Relaxed structures: ScAlN2

In ScAlN2, one Sc atom in 12 (site 1 of 3) was replaced by Ca, Ti or Zr. All runs used one cell of 48 atoms, in which the atoms and the lattice relaxed.

Ca substituting for Sc (site 1 of 3) in ScAlN2 (P4mm), 1 in 12, relaxed in r2SCAN:
{"group": "I4mm", "cell": {"a": 6.158, "c": 25.563}, "sites": [["Al", "2a", 0, 0, 0.164], ["Al", "2a", 0, 0, 0.6631], ["Al", "4b", 0, 0.5, 0.163], ["Al", "8c", 0.2494, 0.2494, 0.9189], ["Al", "8c", 0.2495, 0.2495, 0.0855], ["Ca", "2a", 0, 0, 0.0032], ["N", "2a", 0, 0, 0.0907], ["N", "2a", 0, 0, 0.2433], ["N", "2a", 0, 0, 0.4181], ["N", "2a", 0, 0, 0.588], ["N", "2a", 0, 0, 0.7436], ["N", "2a", 0, 0, 0.9155], ["N", "4b", 0, 0.5, 0.0876], ["N", "4b", 0, 0.5, 0.2436], ["N", "4b", 0, 0.5, 0.4186], ["N", "8c", 0.2422, 0.2422, 0.5026], ["N", "8c", 0.2485, 0.2485, 0.6613], ["N", "8c", 0.2495, 0.2495, 0.336], ["Sc", "2a", 0, 0, 0.3353], ["Sc", "2a", 0, 0, 0.5032], ["Sc", "2a", 0, 0, 0.8344], ["Sc", "4b", 0, 0.5, 0.0032], ["Sc", "4b", 0, 0.5, 0.3351], ["Sc", "8c", 0.2498, 0.2498, 0.7445]]}

Ca substituting for Sc (site 1 of 3) in ScAlN2 (P4mm), 1 in 12, relaxed in PBEsol:
{"group": "I4mm", "cell": {"a": 6.131, "c": 25.523}, "sites": [["Al", "2a", 0, 0, 0.1644], ["Al", "2a", 0, 0, 0.6635], ["Al", "4b", 0, 0.5, 0.1634], ["Al", "8c", 0.2494, 0.2494, 0.9187], ["Al", "8c", 0.2495, 0.2495, 0.0853], ["Ca", "2a", 0, 0, 0.003], ["N", "2a", 0, 0, 0.0905], ["N", "2a", 0, 0, 0.244], ["N", "2a", 0, 0, 0.418], ["N", "2a", 0, 0, 0.5879], ["N", "2a", 0, 0, 0.7442], ["N", "2a", 0, 0, 0.9154], ["N", "4b", 0, 0.5, 0.0874], ["N", "4b", 0, 0.5, 0.2443], ["N", "4b", 0, 0.5, 0.4184], ["N", "8c", 0.2423, 0.2423, 0.5024], ["N", "8c", 0.2486, 0.2486, 0.6617], ["N", "8c", 0.2495, 0.2495, 0.3355], ["Sc", "2a", 0, 0, 0.335], ["Sc", "2a", 0, 0, 0.503], ["Sc", "2a", 0, 0, 0.834], ["Sc", "4b", 0, 0.5, 0.003], ["Sc", "4b", 0, 0.5, 0.3348], ["Sc", "8c", 0.2499, 0.2499, 0.7449]]}

Ca substituting for Sc (site 1 of 3) in ScAlN2 (P4mm), 1 in 12, relaxed in r2SCAN+D3(BJ)-ATM:
{"group": "I4mm", "cell": {"a": 6.141, "c": 25.507}, "sites": [["Al", "2a", 0, 0, 0.1641], ["Al", "2a", 0, 0, 0.6631], ["Al", "4b", 0, 0.5, 0.1631], ["Al", "8c", 0.2494, 0.2494, 0.9189], ["Al", "8c", 0.2495, 0.2495, 0.0855], ["Ca", "2a", 0, 0, 0.0032], ["N", "2a", 0, 0, 0.0906], ["N", "2a", 0, 0, 0.2433], ["N", "2a", 0, 0, 0.4181], ["N", "2a", 0, 0, 0.588], ["N", "2a", 0, 0, 0.7436], ["N", "2a", 0, 0, 0.9155], ["N", "4b", 0, 0.5, 0.0876], ["N", "4b", 0, 0.5, 0.2437], ["N", "4b", 0, 0.5, 0.4186], ["N", "8c", 0.2423, 0.2423, 0.5026], ["N", "8c", 0.2485, 0.2485, 0.6614], ["N", "8c", 0.2495, 0.2495, 0.336], ["Sc", "2a", 0, 0, 0.3352], ["Sc", "2a", 0, 0, 0.5032], ["Sc", "2a", 0, 0, 0.8343], ["Sc", "4b", 0, 0.5, 0.0032], ["Sc", "4b", 0, 0.5, 0.3351], ["Sc", "8c", 0.2498, 0.2498, 0.7446]]}

Ti substituting for Sc (site 1 of 3) in ScAlN2 (P4mm), 1 in 12, relaxed in r2SCAN:
{"group": "I4mm", "cell": {"a": 6.113, "c": 25.377}, "sites": [["Al", "2a", 0, 0, 0.1625], ["Al", "2a", 0, 0, 0.6629], ["Al", "4b", 0, 0.5, 0.1629], ["Al", "8c", 0.2493, 0.2493, 0.4191], ["Al", "8c", 0.2497, 0.2497, 0.5845], ["N", "2a", 0, 0, 0.0844], ["N", "2a", 0, 0, 0.244], ["N", "2a", 0, 0, 0.4194], ["N", "2a", 0, 0, 0.5869], ["N", "2a", 0, 0, 0.7435], ["N", "2a", 0, 0, 0.9219], ["N", "4b", 0, 0.5, 0.0871], ["N", "4b", 0, 0.5, 0.2437], ["N", "4b", 0, 0.5, 0.4191], ["N", "8c", 0.2448, 0.2448, 0.0026], ["N", "8c", 0.2486, 0.2486, 0.1604], ["N", "8c", 0.2495, 0.2495, 0.8376], ["Sc", "2a", 0, 0, 0.3349], ["Sc", "2a", 0, 0, 0.503], ["Sc", "2a", 0, 0, 0.8355], ["Sc", "4b", 0, 0.5, 0.003], ["Sc", "4b", 0, 0.5, 0.3351], ["Sc", "8c", 0.2499, 0.2499, 0.2448], ["Ti", "2a", 0, 0, 0.0029]]}

Ti substituting for Sc (site 1 of 3) in ScAlN2 (P4mm), 1 in 12, relaxed in PBEsol:
{"group": "I4mm", "cell": {"a": 6.087, "c": 25.333}, "sites": [["Al", "2a", 0, 0, 0.163], ["Al", "2a", 0, 0, 0.6633], ["Al", "4b", 0, 0.5, 0.1634], ["Al", "8c", 0.2493, 0.2493, 0.4188], ["Al", "8c", 0.2497, 0.2497, 0.5844], ["N", "2a", 0, 0, 0.0842], ["N", "2a", 0, 0, 0.2446], ["N", "2a", 0, 0, 0.4192], ["N", "2a", 0, 0, 0.5867], ["N", "2a", 0, 0, 0.7442], ["N", "2a", 0, 0, 0.9217], ["N", "4b", 0, 0.5, 0.087], ["N", "4b", 0, 0.5, 0.2443], ["N", "4b", 0, 0.5, 0.419], ["N", "8c", 0.2445, 0.2445, 0.0024], ["N", "8c", 0.2486, 0.2486, 0.1608], ["N", "8c", 0.2496, 0.2496, 0.8371], ["Sc", "2a", 0, 0, 0.3346], ["Sc", "2a", 0, 0, 0.5028], ["Sc", "2a", 0, 0, 0.8352], ["Sc", "4b", 0, 0.5, 0.0028], ["Sc", "4b", 0, 0.5, 0.3347], ["Sc", "8c", 0.2499, 0.2499, 0.2453], ["Ti", "2a", 0, 0, 0.0027]]}

Ti substituting for Sc (site 1 of 3) in ScAlN2 (P4mm), 1 in 12, relaxed in r2SCAN+D3(BJ)-ATM:
{"group": "I4mm", "cell": {"a": 6.097, "c": 25.322}, "sites": [["Al", "2a", 0, 0, 0.1626], ["Al", "2a", 0, 0, 0.663], ["Al", "4b", 0, 0.5, 0.163], ["Al", "8c", 0.2493, 0.2493, 0.419], ["Al", "8c", 0.2497, 0.2497, 0.5845], ["N", "2a", 0, 0, 0.0844], ["N", "2a", 0, 0, 0.244], ["N", "2a", 0, 0, 0.4194], ["N", "2a", 0, 0, 0.5869], ["N", "2a", 0, 0, 0.7436], ["N", "2a", 0, 0, 0.9218], ["N", "4b", 0, 0.5, 0.0871], ["N", "4b", 0, 0.5, 0.2437], ["N", "4b", 0, 0.5, 0.4191], ["N", "8c", 0.2448, 0.2448, 0.0026], ["N", "8c", 0.2486, 0.2486, 0.1605], ["N", "8c", 0.2495, 0.2495, 0.8375], ["Sc", "2a", 0, 0, 0.3348], ["Sc", "2a", 0, 0, 0.503], ["Sc", "2a", 0, 0, 0.8354], ["Sc", "4b", 0, 0.5, 0.0029], ["Sc", "4b", 0, 0.5, 0.335], ["Sc", "8c", 0.2499, 0.2499, 0.2449], ["Ti", "2a", 0, 0, 0.0028]]}

Zr substituting for Sc (site 1 of 3) in ScAlN2 (P4mm), 1 in 12, relaxed in r2SCAN:
{"group": "I4mm", "cell": {"a": 6.147, "c": 25.483}, "sites": [["Al", "2a", 0, 0, 0.1636], ["Al", "2a", 0, 0, 0.664], ["Al", "4b", 0, 0.5, 0.1636], ["Al", "8c", 0.2467, 0.2467, 0.5859], ["Al", "8c", 0.247, 0.247, 0.417], ["N", "2a", 0, 0, 0.0877], ["N", "2a", 0, 0, 0.2438], ["N", "2a", 0, 0, 0.4185], ["N", "2a", 0, 0, 0.5878], ["N", "2a", 0, 0, 0.7439], ["N", "2a", 0, 0, 0.9187], ["N", "4b", 0, 0.5, 0.0877], ["N", "4b", 0, 0.5, 0.2438], ["N", "4b", 0, 0.5, 0.4187], ["N", "8c", 0.2493, 0.2493, 0.5031], ["N", "8c", 0.2499, 0.2499, 0.337], ["N", "8c", 0.25, 0.25, 0.1611], ["Sc", "2a", 0, 0, 0.3336], ["Sc", "2a", 0, 0, 0.5028], ["Sc", "2a", 0, 0, 0.8342], ["Sc", "4b", 0, 0.5, 0.003], ["Sc", "4b", 0, 0.5, 0.3343], ["Sc", "8c", 0.25, 0.25, 0.7449], ["Zr", "2a", 0, 0, 0.003]]}

Zr substituting for Sc (site 1 of 3) in ScAlN2 (P4mm), 1 in 12, relaxed in PBEsol:
{"group": "I4mm", "cell": {"a": 6.12, "c": 25.44}, "sites": [["Al", "2a", 0, 0, 0.164], ["Al", "2a", 0, 0, 0.6643], ["Al", "4b", 0, 0.5, 0.1639], ["Al", "8c", 0.2468, 0.2468, 0.5857], ["Al", "8c", 0.2472, 0.2472, 0.417], ["N", "2a", 0, 0, 0.0875], ["N", "2a", 0, 0, 0.2444], ["N", "2a", 0, 0, 0.4184], ["N", "2a", 0, 0, 0.5876], ["N", "2a", 0, 0, 0.7444], ["N", "2a", 0, 0, 0.9185], ["N", "4b", 0, 0.5, 0.0875], ["N", "4b", 0, 0.5, 0.2444], ["N", "4b", 0, 0.5, 0.4186], ["N", "8c", 0.2492, 0.2492, 0.5028], ["N", "8c", 0.2499, 0.2499, 0.3366], ["N", "8c", 0.25, 0.25, 0.1615], ["Sc", "2a", 0, 0, 0.3335], ["Sc", "2a", 0, 0, 0.5026], ["Sc", "2a", 0, 0, 0.8339], ["Sc", "4b", 0, 0.5, 0.0028], ["Sc", "4b", 0, 0.5, 0.3341], ["Sc", "8c", 0.25, 0.25, 0.7454], ["Zr", "2a", 0, 0, 0.0029]]}

Zr substituting for Sc (site 1 of 3) in ScAlN2 (P4mm), 1 in 12, relaxed in r2SCAN+D3(BJ)-ATM:
{"group": "I4mm", "cell": {"a": 6.131, "c": 25.43}, "sites": [["Al", "2a", 0, 0, 0.1637], ["Al", "2a", 0, 0, 0.664], ["Al", "4b", 0, 0.5, 0.1636], ["Al", "8c", 0.2467, 0.2467, 0.5859], ["Al", "8c", 0.247, 0.247, 0.417], ["N", "2a", 0, 0, 0.0877], ["N", "2a", 0, 0, 0.2438], ["N", "2a", 0, 0, 0.4185], ["N", "2a", 0, 0, 0.5878], ["N", "2a", 0, 0, 0.7439], ["N", "2a", 0, 0, 0.9187], ["N", "4b", 0, 0.5, 0.0877], ["N", "4b", 0, 0.5, 0.2438], ["N", "4b", 0, 0.5, 0.4187], ["N", "8c", 0.2492, 0.2492, 0.503], ["N", "8c", 0.2499, 0.2499, 0.337], ["N", "8c", 0.25, 0.25, 0.1612], ["Sc", "2a", 0, 0, 0.3336], ["Sc", "2a", 0, 0, 0.5028], ["Sc", "2a", 0, 0, 0.8341], ["Sc", "4b", 0, 0.5, 0.0029], ["Sc", "4b", 0, 0.5, 0.3343], ["Sc", "8c", 0.25, 0.25, 0.745], ["Zr", "2a", 0, 0, 0.003]]}
